Relaxed structures: AgCu5

Films of AgCu5 with (110) faces were cut to different thicknesses. Each has the bulk's composition, and bare surfaces. Indices refer to the conventional cell of the ordered crystal (P4/mmm). On the cubic axes of the simpler crystal in which Cu and Ag aren't told apart, (110) is of the type {100}. The in-plane lattice was held at the bulk's, and all atoms relaxed.

AgCu5 (P4/mmm), relaxed in PBEsol:
{"group": "P4/mmm", "cell": {"a": 2.64, "c": 10.553}, "sites": [["Ag", "1d", 0.5, 0.5, 0.5], ["Cu", "1a", 0, 0, 0], ["Cu", "2g", 0, 0, 0.3132], ["Cu", "2h", 0.5, 0.5, 0.1565]]}

The (110) surface of AgCu5 (P4/mmm), 3.7 Å film, relaxed in r2SCAN:
12
Lattice="10.61 0 0 0 3.7537 0 0 0 14.8668" pbc="T T F"
Ag 5.305 0 6.36
Cu 1.674 0 6.56
Cu 8.936 0 6.56
Cu 0 1.877 6.568
Cu 3.369 1.877 6.605
Cu 7.241 1.877 6.605
Cu 0 0 8.298
Cu 3.369 0 8.261
Cu 7.241 0 8.261
Cu 1.674 1.877 8.307
Cu 8.936 1.877 8.307
Ag 5.305 1.877 8.507

The (110) surface of AgCu5 (P4/mmm), 3.7 Å film, relaxed in PBEsol:
12
Lattice="10.5534 0 0 0 3.7335 0 0 0 14.8668" pbc="T T F"
Ag 5.277 0 6.375
Cu 1.673 0 6.562
Cu 8.88 0 6.562
Cu 0 1.867 6.571
Cu 3.364 1.867 6.603
Cu 7.19 1.867 6.603
Cu 0 0 8.296
Cu 3.364 0 8.264
Cu 7.19 0 8.264
Cu 1.673 1.867 8.304
Cu 8.88 1.867 8.304
Ag 5.277 1.867 8.492

The (110) surface of AgCu5 (P4/mmm), 5.6 Å film, relaxed in r2SCAN:
18
Lattice="10.61 0 0 0 3.7537 0 0 0 16.7336" pbc="T T F"
Ag 5.305 0 6.296
Cu 1.679 0 6.604
Cu 8.931 0 6.604
Cu 0 1.877 6.585
Cu 3.324 1.877 6.591
Cu 7.286 1.877 6.591
Cu 0 0 8.367
Cu 3.41 0 8.367
Cu 7.2 0 8.367
Cu 1.683 1.877 8.367
Ag 5.305 1.877 8.367
Cu 8.927 1.877 8.367
Cu 1.679 0 10.129
Cu 8.931 0 10.129
Cu 0 1.877 10.148
Cu 3.324 1.877 10.143
Cu 7.286 1.877 10.143
Ag 5.305 0 10.438

The (110) surface of AgCu5 (P4/mmm), 5.6 Å film, relaxed in PBEsol:
18
Lattice="10.5534 0 0 0 3.7335 0 0 0 16.7336" pbc="T T F"
Ag 5.277 0 6.319
Cu 1.677 0 6.61
Cu 8.876 0 6.61
Cu 0 1.867 6.592
Cu 3.322 1.867 6.592
Cu 7.231 1.867 6.592
Cu 0 0 8.367
Cu 3.404 0 8.367
Cu 7.15 0 8.367
Cu 1.682 1.867 8.367
Ag 5.277 1.867 8.367
Cu 8.872 1.867 8.367
Cu 1.677 0 10.124
Cu 8.876 0 10.124
Cu 0 1.867 10.142
Cu 3.322 1.867 10.141
Cu 7.231 1.867 10.141
Ag 5.277 0 10.415

The (110) surface of AgCu5 (P4/mmm), 7.5 Å film, relaxed in r2SCAN:
24
Lattice="10.61 0 0 0 3.7537 0 0 0 18.6004" pbc="T T F"
Ag 5.305 0 6.236
Cu 1.644 0 6.629
Cu 8.966 0 6.629
Cu 3.291 1.877 6.569
Cu 7.319 1.877 6.569
Cu 0 1.877 6.653
Cu 3.401 0 8.337
Cu 7.209 0 8.337
Ag 5.305 1.877 8.277
Cu 0 0 8.413
Cu 1.716 1.877 8.406
Cu 8.894 1.877 8.406
Cu 1.716 0 10.194
Cu 8.894 0 10.194
Cu 0 1.877 10.188
Ag 5.305 0 10.323
Cu 3.401 1.877 10.264
Cu 7.209 1.877 10.264
Cu 0 0 11.947
Cu 3.291 0 12.031
Cu 7.319 0 12.031
Cu 1.644 1.877 11.972
Cu 8.966 1.877 11.972
Ag 5.305 1.877 12.364

The (110) surface of AgCu5 (P4/mmm), 7.5 Å film, relaxed in PBEsol:
24
Lattice="10.5534 0 0 0 3.7335 0 0 0 18.6004" pbc="T T F"
Ag 5.277 0 6.27
Cu 1.645 0 6.636
Cu 8.908 0 6.636
Cu 3.292 1.867 6.576
Cu 7.261 1.867 6.576
Cu 0 1.867 6.66
Cu 3.395 0 8.341
Cu 7.159 0 8.341
Ag 5.277 1.867 8.289
Cu 0 0 8.415
Cu 1.712 1.867 8.408
Cu 8.841 1.867 8.408
Cu 1.712 0 10.192
Cu 8.841 0 10.192
Cu 0 1.867 10.186
Ag 5.277 0 10.311
Cu 3.395 1.867 10.259
Cu 7.159 1.867 10.259
Cu 0 0 11.94
Cu 3.292 0 12.024
Cu 7.261 0 12.024
Cu 1.645 1.867 11.964
Cu 8.908 1.867 11.964
Ag 5.277 1.867 12.331
